Relaxed structures: Y3TaO7

Biaxial strain was applied to Y3TaO7 in the (001) plane. Positive strain is tensile. Indices refer to the conventional cell of the ordered crystal (Cmcm). The atoms and the rest of the lattice relaxed, so that the only stress is the imposed one.

Y3TaO7 (Cmcm), -2% biaxial strain in the (001) plane, relaxed in PBE (VASP):
{"group": "Cmcm", "cell": {"a": 7.305, "b": 10.337, "c": 7.621}, "sites": [["O", "4c", 0, 0.064, 0.75], ["O", "4c", 0, 0.3642, 0.75], ["O", "4c", 0, 0.3711, 0.25], ["O", "16h", 0.2002, 0.126, 0.0308], ["Ta", "4a", 0, 0, 0], ["Y", "4b", 0, 0.5, 0], ["Y", "8g", 0.2332, 0.2329, 0.75]]}

Y3TaO7 (Cmcm), -1% biaxial strain in the (001) plane, relaxed in PBE (VASP):
{"group": "Cmcm", "cell": {"a": 7.38, "b": 10.442, "c": 7.564}, "sites": [["O", "4c", 0, 0.0653, 0.25], ["O", "4c", 0, 0.3629, 0.25], ["O", "4c", 0, 0.371, 0.75], ["O", "16h", 0.1985, 0.1254, 0.5317], ["Ta", "4a", 0, 0, 0], ["Y", "4b", 0, 0.5, 0], ["Y", "8g", 0.233, 0.233, 0.25]]}

Y3TaO7 (Cmcm), +1% biaxial strain in the (001) plane, relaxed in PBE (VASP):
{"group": "Cmcm", "cell": {"a": 7.529, "b": 10.653, "c": 7.46}, "sites": [["O", "4c", 0, 0.0673, 0.25], ["O", "4c", 0, 0.3606, 0.25], ["O", "4c", 0, 0.3713, 0.75], ["O", "16h", 0.1953, 0.1244, 0.5333], ["Ta", "4a", 0, 0, 0], ["Y", "4b", 0, 0.5, 0], ["Y", "8g", 0.2327, 0.2336, 0.25]]}

Y3TaO7 (Cmcm), +2% biaxial strain in the (001) plane, relaxed in PBE (VASP):
{"group": "Cmcm", "cell": {"a": 7.603, "b": 10.759, "c": 7.413}, "sites": [["O", "4c", 0, 0.0679, 0.75], ["O", "4c", 0, 0.3597, 0.75], ["O", "4c", 0, 0.3716, 0.25], ["O", "16h", 0.1937, 0.124, 0.034], ["Ta", "4a", 0, 0, 0], ["Y", "4b", 0, 0.5, 0], ["Y", "8g", 0.2326, 0.234, 0.75]]}

Y3TaO7 (Cmcm), +2% biaxial strain in the (001) plane, other dimensions held, relaxed in PBE (VASP):
{"group": "Cmcm", "cell": {"a": 7.603, "b": 10.759, "c": 7.511}, "sites": [["O", "4c", 0, 0.0654, 0.75], ["O", "4c", 0, 0.3595, 0.75], ["O", "4c", 0, 0.3722, 0.25], ["O", "16h", 0.1938, 0.1244, 0.033], ["Ta", "4a", 0, 0, 0], ["Y", "4b", 0, 0.5, 0], ["Y", "8g", 0.2331, 0.2344, 0.75]]}
